Hf4Cr2BN (P-3m1)

Hf4Cr2BN was modelled from Zr4Mo2CN (P-3m1; itself made from Ti4Al2CN by substitution) by replacing C by B, then replacing Zr by Hf, then replacing Mo by Cr.

Method
The geometry is from PBE (VASP, 520 eV cutoff) under symmetry constraints. Single-point runs followed with r2SCAN (VASP). Values from the machine-learned potential MACE-MPA-0 follow a separate relaxation.

Computing times, on virtual CPUs of a shared server
Method | k-points | One run
PBE (VASP) | 14×14×3 | 4.2 min on 4 CPUs
r2SCAN (VASP) | 14×14×3 | 9.1 min on 6 CPUs
MACE-MPA-0 | n/a | under 1 s on 1 CPU
One run is the wall time to compute the 8-atom cell from scratch, at fixed geometry with those k-points, plus any analysis of its bands, orbitals and charges, which differs between methods.

The density of states is a broadened average over interpolated bands, and can be 20% or more from the value at the Fermi level itself. The spins were started parallel, and another order may lie lower.

Structure
The crystal is trigonal (P-3m1). Its primitive cell in POSCAR format:
Hf4Cr2BN
1.0
3.1896 0 0
-1.5948 2.7622 0
0 0 14.3458
B N Hf Cr
1 1 4 2
Direct
0 0 0
0 0 0.5
0.6667 0.3333 0.4073
0.3333 0.6667 0.5927
0.3333 0.6667 0.8981
0.6667 0.3333 0.1019
0.6667 0.3333 0.7447
0.3333 0.6667 0.2553

Stability
At 0 K, MACE-MPA-0 finds no imaginary vibration in a supercell of 32 atoms.

Properties
Property | Method and value
Formation energy (eV/atom) | PBE gives −0.268, MACE-MPA-0 gives −0.273
Spin moment per atom (μB) | PBE gives 0.54, r2SCAN gives 0.60
Volume per atom (Å³) | PBE gives 15.80, MACE-MPA-0 gives 15.84
Bulk modulus (GPa) | MACE-MPA-0 gives 98
Density of states at E_F (states/eV per atom) | PBE gives 0.87, r2SCAN gives 0.77

It has no band gap in PBE, and the states at the Fermi level are mainly Cr d and Hf d.